Orthorhombic Ag3Au5Ga6 from first principles

Ag3Au5Ga6 was built from Ag4Al3 (I4mm) by replacing Al by Ga, then replacing 62.5% of the Ag by Au in an ordered pattern.

How was it computed?
Structure relaxed by r2SCAN in the program VASP. Relaxed separately: PBEsol (VASP) and the machine-learned potential MACE-MPA-0.

Computing times, on virtual CPUs of a shared Intel Xeon server
Method | k-points | One run
r2SCAN (VASP) | 8×8×8 | not given
r2SCAN (GPAW) | 8×8×8 | 27 min on 8 CPUs
PBEsol (VASP) | 8×8×8 | not given
MACE-MPA-0 | n/a | under 1 s on 1 CPU
One run is the wall time to compute the 14-atom cell from scratch, at fixed geometry with those k-points, plus any analysis of its bands, orbitals and charges, which differs between methods.

A machine-learned potential finds that this structure, once disturbed, distorts and gains at least 36 meV per atom. The density of states is a broadened average over interpolated bands, and can be 20% or more from the value at the Fermi level itself. The k-mesh alone changes the proportions of a cell here by 3.0%, so axial ratios and single lattice constants are uncertain by about that much.

Where are the atoms?
The crystal is orthorhombic (Amm2). Its primitive cell in extended XYZ format, in Å:
14
Lattice="2.9949 -2.9949 0 -2.8161 -2.8161 0 1.408 1.408 -14.5759" pbc="T T T"
Ga 0 0 -12.251
Ga 0.089 -2.905 -12.544
Ga 1.497 -1.497 -2.182
Ga -1.408 -1.408 -2.026
Ga 1.497 -1.497 -10.391
Ga -1.408 -1.408 -10.182
Au -1.408 -1.408 -14.112
Au 0.089 -2.905 -0.49
Au 0 0 -3.839
Au 0.089 -2.905 -8.439
Au 1.497 -1.497 -6.257
Ag 0.089 -2.905 -4.264
Ag 0 0 -8.203
Ag -1.408 -1.408 -6.157

What does the calculation predict?
Property | r2SCAN | PBEsol | MACE-MPA-0
Formation energy (eV/atom) | −0.015 | −0.059 | −0.063
Volume per atom (Å³) | 17.56 | 16.97 | 18.16
Density of states within 0.4 eV of E_F (states/eV per atom) | 0.33 | 0.36 | n/a

It has no band gap in r2SCAN.

What is known of its stability?
At 0 K, MACE-MPA-0 finds a vibration that is very soft or unstable.